Crystal record: MnPbSeTe (Pmn21)

MnPbSeTe was built from SnGeSeTe (Pmn21; itself made from GeSe by substitution) by replacing Ge by Pb, then replacing Sn by Mn.

Structure relaxed by r2SCAN+rVV10 in our DFT code. Also run on that structure: the hybrid HSE06 (VASP). Relaxed separately: rVV10 (our DFT code).

Computing times, on virtual CPUs of a shared AMD EPYC server
Method | k-points | One run
r2SCAN+rVV10 (our DFT code) | 8×3×8 | 2.1 min on 2 CPUs
rVV10 (our DFT code) | 8×3×8 | 90 s on 2 CPUs
rSCAN (VASP) | 8×3×8 | not given
HSE12s (our DFT code) | 4×2×4 | 3.3 min on 2 CPUs
HSE06 (VASP) | 4×2×4 | not given
One run is the wall time to compute the 8-atom cell from scratch, at fixed geometry with those k-points, plus any analysis of its bands, orbitals and charges, which differs between methods.

An atom moved by 1.3 Å as the cell relaxed, so its bonds may not be those that it was built with. Spin-orbit coupling is left out of the properties listed below, though the crystal holds Pb and Te. The formation energy's elemental references include antiferromagnetic fcc Mn. Bulk MnPbSeTe was computed with parallel spins. At its relaxed geometry under rVV10, the lower of two antiparallel starts ends about 135 meV per magnetic atom lower, so the moment, gap and stability given are not the ground state's.

The crystal is orthorhombic, Pmn21 (No. 31), with a = 4.457 Å, b = 11.209 Å, c = 4.774 Å. Its sites are Pb 2a (0, 0.6432, 0.245); Se 2a (0, 0.9006, 0.350); Mn 2a (0, 0.1029, 0.113); Te 2a (0, 0.3413, 0.291).

Band gap (eV): r2SCAN+rVV10 gives 0.40, HSE06 gives 0.86, rVV10 gives 0.00
Formation energy (eV/atom): r2SCAN+rVV10 gives −0.611, rVV10 gives −0.265
Spin moment per atom (μB): r2SCAN+rVV10 gives 1.25, HSE06 gives 1.25, rVV10 gives 1.24
Volume per atom (Å³): r2SCAN+rVV10 gives 29.81, rVV10 gives 31.13

In r2SCAN+rVV10 the valence edge is mainly Se p and Te p. LDA in the program VASP disagrees on the formation energy, giving −0.062 eV/atom.

At 0 K, r2SCAN+rVV10 finds no imaginary vibration at the zone centre.